Monoclinic Zr2Se3Te from first principles

The starting structure is that of ZrSe2 (P-3m1), with 1/4 of the Se replaced by Te in one ordered arrangement.

VASP relaxed the cell in PBE+D3(BJ), with PBE PAW potentials (Se, Zr_sv, Te), a 450 eV cutoff, Gaussian smearing of 0.1 eV. That geometry also served for r2SCAN (GPAW).

Computing times, on virtual CPUs of a shared server
Method | k-points | One run
PBE+D3(BJ) (VASP) | 11×7×11 | not given
r2SCAN (GPAW) | 11×7×11 | 15 min on 8 CPUs
One run is the wall time to compute the 6-atom cell from scratch, at fixed geometry with those k-points, plus any analysis of its bands, orbitals and charges, which differs between methods.

The density of states is a broadened average over interpolated bands, and can be 20% or more from the value at the Fermi level itself. The orbitals' densities at the program's own Fermi level add up to more than the PBE+D3(BJ) density of states. Two such values in three are over 10% too low, and some by half.

Method | Formation energy (eV/atom) | Volume per atom (Å³) | Density of states at E_F (states/eV per atom)
PBE+D3(BJ) | −1.222 | 25.54 | 0.15
r2SCAN | n/a | n/a | 0.08

It has no band gap in PBE+D3(BJ), and the states at the Fermi level are mainly Zr d and Se p.

The crystal is monoclinic (Cm). Its primitive cell in extended XYZ format, in Å:
6
Lattice="0 3.7594 0 -2.9868 0 5.8154 4.0423 -1.8797 5.7745" pbc="T T T"
Se 0.171 0 9.915
Se 0.933 1.88 1.72
Se -0.526 0 4.616
Zr -2.929 0 5.813
Zr -1.442 1.88 2.965
Te 1.424 1.88 6.872